Ti2MoCu3 (P3m1)

This crystal was derived from Ti2TaCu3 (P3m1; itself made from Ti by substitution) by replacing Ta by Mo.

Structure relaxed by LDA in a DFT program. Relaxed separately: the machine-learned potential PET-OMat-S.

Computing times, on virtual CPUs of a shared Intel Xeon (Granite Rapids) server
Method | k-points | One run
LDA | 16×16×3 | 1.9 min on 1 CPU
r2SCAN+SOC | 16×16×3 | 15 min on 1 CPU
PET-OMat-S | n/a | under 1 s on 1 CPU
One run is the wall time to compute the 6-atom cell from scratch, at fixed geometry with those k-points, plus any analysis of its bands, orbitals and charges, which differs between methods.

A machine-learned potential finds that this structure, once disturbed, distorts and gains at least 142 meV per atom. The density of states is a broadened average over interpolated bands, and can be 20% or more from the value at the Fermi level itself.

The crystal is trigonal, P3m1 (No. 156), with a = 2.624 Å, c = 13.339 Å. Its sites are Ti 1a (0, 0, 0.4220), 1a (0, 0, 0.7570); Cu 1a (0, 0, 0.0720), 1b (1/3, 2/3, 0.5898), 1b (1/3, 2/3, 0.9220); Mo 1b (1/3, 2/3, 0.2373).

Formation energy (eV/atom): LDA gives 0.148, PET-OMat-S gives 0.153
Volume per atom (Å³): LDA gives 13.26, PET-OMat-S gives 14.35
Density of states at E_F (states/eV per atom): LDA gives 0.95

It has no band gap in LDA.

At 0 K, PET-OMat-S finds it unstable, with imaginary vibration at the zone centre (down to 64i cm⁻¹). In LDA it is unstable against its elements.